Computed properties of LiCaZn2 (F-43m)

LiCaZn2 was built from LiMgIn2 (F-43m; itself made from LiIn by substitution) by replacing Mg by Ca, then replacing In by Zn.

How was it computed?
PBEsol: plane-wave DFT (GPAW), gave the structure
MACE-MPA-0: machine-learned potential, relaxed for itself
PW91: plane-wave DFT (VASP), relaxed for itself

Computing times, on virtual CPUs of a shared server
Method | k-points | One run
PBEsol (GPAW) | 9×9×9 | 48 s on 2 CPUs
PW91 (VASP) | 9×9×9 | not given
r2SCAN (VASP) | 9×9×9 | not given
MACE-MPA-0 | n/a | under 1 s on 1 CPU
One run is the wall time to compute the 4-atom cell from scratch, at fixed geometry with those k-points, plus any analysis of its bands, orbitals and charges, which differs between methods.

A machine-learned potential finds that this structure, once disturbed, distorts and gains at least 68 meV per atom. The density of states is a broadened average over interpolated bands, and can be 20% or more from the value at the Fermi level itself. The Fermi velocity is from interpolated bands, which at times puts it 10 to 20% too low.

Where are the atoms?
data_LiCaZn2
_symmetry_space_group_name_H-M 'F-43m'
_symmetry_Int_Tables_number 216
_cell_length_a 6.645
_cell_length_b 6.645
_cell_length_c 6.645
_cell_angle_alpha 90
_cell_angle_beta 90
_cell_angle_gamma 90
loop_
_atom_site_label
_atom_site_fract_x
_atom_site_fract_y
_atom_site_fract_z
Li1 0 0 0.5
Ca1 0.25 0.25 0.75
Zn1 0 0 0
Zn2 0.25 0.25 0.25

What does the calculation predict?
Property | PBEsol | MACE-MPA-0 | PW91
Formation energy (eV/atom) | −0.120 | −0.156 | −0.165
Volume per atom (Å³) | 18.34 | 18.90 | 19.30
Bulk modulus (GPa) | n/a | 38 | n/a
Density of states at E_F (states/eV per atom) | 0.59 | n/a | 0.60
Shear modulus (GPa) | n/a | 7 | n/a
Debye temperature from elasticity (K) | n/a | 174 | n/a
Highest phonon at Γ (cm⁻¹) | 312 | 294 | n/a
Mean Fermi velocity (10⁵ m/s) | 4.4 | n/a | 4.4

It has no band gap in PBEsol. Local-orbital RPBE in the program SIESTA disagrees on the Debye temperature from elasticity, giving 239 K.

What is known of its stability?
At 0 K, PBEsol finds no imaginary vibration at the zone centre, though MACE-MPA-0 finds a vibration that is very soft or unstable.